Relaxed structures: Ga3P2Sb

Biaxial strain was applied to Ga3P2Sb in the (110) plane. Positive strain is tensile. Indices refer to the conventional cell of the ordered crystal (I-4m2). The atoms and the rest of the lattice relaxed, so that the only stress is the imposed one.

Ga3P2Sb (I-4m2), relaxed in PBE (CP2K):
{"group": "I-4m2", "cell": {"a": 4.069, "c": 17.251}, "sites": [["Ga", "2b", 0, 0, 0.5], ["Ga", "4e", 0, 0, 0.1543], ["P", "4f", 0, 0.5, 0.0771], ["Sb", "2d", 0, 0.5, 0.75]]}

Ga3P2Sb (I-4m2), -1.5% biaxial strain in the (110) plane, relaxed in PBEsol (Quantum ESPRESSO):
{"group": "F222", "cell": {"a": 5.58, "b": 5.741, "c": 16.709}, "sites": [["Ga", "4b", 0, 0, 0.5], ["Ga", "8g", 0, 0, 0.154], ["P", "8h", 0.25, 0.25, 0.577], ["Sb", "4c", 0.25, 0.25, 0.25]]}

Ga3P2Sb (I-4m2), -1.5% biaxial strain in the (110) plane, relaxed in PBE (CP2K):
{"group": "F222", "cell": {"a": 5.668, "b": 5.826, "c": 16.991}, "sites": [["Ga", "4b", 0, 0, 0.5], ["Ga", "8g", 0, 0, 0.154], ["P", "8h", 0.25, 0.25, 0.577], ["Sb", "4c", 0.25, 0.25, 0.25]]}

Ga3P2Sb (I-4m2), -3% biaxial strain in the (110) plane, relaxed in PBEsol (Quantum ESPRESSO):
{"group": "F222", "cell": {"a": 5.495, "b": 5.815, "c": 16.454}, "sites": [["Ga", "4b", 0, 0, 0.5], ["Ga", "8g", 0, 0, 0.1538], ["P", "8h", 0.25, 0.25, 0.5769], ["Sb", "4c", 0.25, 0.25, 0.25]]}

Ga3P2Sb (I-4m2), -4.5% biaxial strain in the (110) plane, relaxed in PBEsol (Quantum ESPRESSO):
{"group": "F222", "cell": {"a": 5.41, "b": 5.89, "c": 16.2}, "sites": [["Ga", "4b", 0, 0, 0.5], ["Ga", "8g", 0, 0, 0.1535], ["P", "8h", 0.25, 0.25, 0.5767], ["Sb", "4c", 0.25, 0.25, 0.25]]}

Ga3P2Sb (I-4m2), -4.5% biaxial strain in the (110) plane, relaxed in PBE (CP2K):
{"group": "F222", "cell": {"a": 5.496, "b": 5.968, "c": 16.474}, "sites": [["Ga", "4b", 0, 0, 0.5], ["Ga", "8g", 0, 0, 0.1536], ["P", "8h", 0.25, 0.25, 0.5767], ["Sb", "4c", 0.25, 0.25, 0.25]]}

Ga3P2Sb (I-4m2), -4.5% biaxial strain in the (110) plane, other dimensions held, relaxed in PBEsol (Quantum ESPRESSO):
{"group": "F222", "cell": {"a": 5.41, "b": 5.665, "c": 16.2}, "sites": [["Ga", "4b", 0, 0, 0.5], ["Ga", "8g", 0, 0, 0.1534], ["P", "8h", 0.25, 0.25, 0.5768], ["Sb", "4c", 0.25, 0.25, 0.25]]}

Ga3P2Sb (I-4m2), -4.5% biaxial strain in the (110) plane, other dimensions held, relaxed in PBE (CP2K):
{"group": "F222", "cell": {"a": 5.496, "b": 5.755, "c": 16.474}, "sites": [["Ga", "4b", 0, 0, 0.5], ["Ga", "8g", 0, 0, 0.1535], ["P", "8h", 0.25, 0.25, 0.5768], ["Sb", "4c", 0.25, 0.25, 0.25]]}
